Computed properties of LaIrSn3 (I4mm)

The starting structure is a calculated one from the Alexandria database (agm002188954).

r2SCAN: meta-GGA DFT (our DFT code), gave the structure
PBEsol: plane-wave DFT (our DFT code), relaxed for itself
PET-OMAD-S: machine-learned potential, relaxed for itself

Computing times, on virtual CPUs of a shared AMD EPYC server
Method | k-points | One run
r2SCAN (our DFT code) | 8×8×8 | 57 s on 1 CPU
r2SCAN (VASP) | 8×8×8 | not given
PBEsol (our DFT code) | 8×8×8 | 39 s on 1 CPU
r2SCAN+SOC (our DFT code) | 8×8×8 | 78 s on 2 CPUs
HSE06 (our DFT code) | 8×8×8 | 68 s on 8 CPUs
HSE12s (our DFT code) | 8×8×8 | 82 s on 8 CPUs
PET-OMAD-S | n/a | under 1 s on 1 CPU
One run is the wall time to compute the 5-atom cell from scratch, at fixed geometry with those k-points, plus any analysis of its bands, orbitals and charges, which differs between methods.

The density of states is a broadened average over interpolated bands, and can be 20% or more from the value at the Fermi level itself.

Tetragonal, I4mm (No. 107), with a = 4.797 Å, c = 10.975 Å
Sn 2a (0, 0, 0.4371), 4b (0, 1/2, 0.2634)
La 2a (0, 0, 0.9996)
Ir 2a (0, 0, 0.6688)

At 0 K, PBEsol finds no imaginary vibration at the zone centre, though PET-OMAD-S finds almost no stiffness against one strain.

Formation energy (eV/atom): r2SCAN gives −0.629, PBEsol gives −0.604, PET-OMAD-S gives −0.596
Volume per atom (Å³): r2SCAN gives 25.26, PBEsol gives 24.67, PET-OMAD-S gives 24.57
Bulk modulus (GPa): PBEsol gives 89
Density of states at E_F (states/eV per atom): r2SCAN gives 0.31, PBEsol gives 0.35
Shear modulus (GPa): PBEsol gives 27
Debye temperature from elasticity (K): PBEsol gives 195
Highest phonon at Γ (cm⁻¹): PBEsol gives 222, PET-OMAD-S gives 223

It has no band gap in r2SCAN. It has none in HSE06 or HSE12s either.